Relaxed structures: RuCoSi

In RuCoSi, one Si atom in 9 (next to 3 Co, 6 Ru and 2 Si) was replaced by Al, Ni or Sb. All runs used one cell of 27 atoms, in which the atoms and the lattice relaxed.

Al substituting for Si (next to 3 Co, 6 Ru and 2 Si) in RuCoSi (P-62m), 1 in 9, spin-polarized, relaxed in PBEsol (VASP):
{"group": "P-62m", "cell": {"a": 6.735, "c": 8.291}, "sites": [["Al", "1a", 0, 0, 0], ["Co", "3f", 0, 0.626, 0], ["Co", "6i", 0, 0.6235, 0.335], ["Ru", "3g", 0, 0.287, 0.5], ["Ru", "6i", 0, 0.298, 0.1693], ["Si", "2d", "1/3", "2/3", 0.5], ["Si", "2e", 0, 0, 0.3265], ["Si", "4h", "1/3", "2/3", 0.1656]]}

Ni substituting for Si (next to 3 Co, 6 Ru and 2 Si) in RuCoSi (P-62m), 1 in 9, spin-polarized, relaxed in PBEsol (VASP):
{"group": "P-62m", "cell": {"a": 6.746, "c": 8.153}, "sites": [["Co", "3f", 0, 0.6367, 0], ["Co", "6i", 0, 0.6255, 0.3326], ["Ni", "1a", 0, 0, 0], ["Ru", "3g", 0, 0.2862, 0.5], ["Ru", "6i", 0, 0.3006, 0.1619], ["Si", "2d", "1/3", "2/3", 0.5], ["Si", "2e", 0, 0, 0.3167], ["Si", "4h", "1/3", "2/3", 0.1766]]}

Sb substituting for Si (next to 3 Co, 6 Ru and 2 Si) in RuCoSi (P-62m), 1 in 9, spin-polarized, relaxed in PBEsol (VASP):
{"group": "P-62m", "cell": {"a": 6.804, "c": 8.329}, "sites": [["Co", "3f", 0, 0.6222, 0], ["Co", "6i", 0, 0.6329, 0.3381], ["Ru", "3g", 0, 0.2992, 0.5], ["Ru", "6i", 0, 0.3077, 0.1759], ["Sb", "1a", 0, 0, 0], ["Si", "2d", "1/3", "2/3", 0.5], ["Si", "2e", 0, 0, 0.3393], ["Si", "4h", "1/3", "2/3", 0.1644]]}
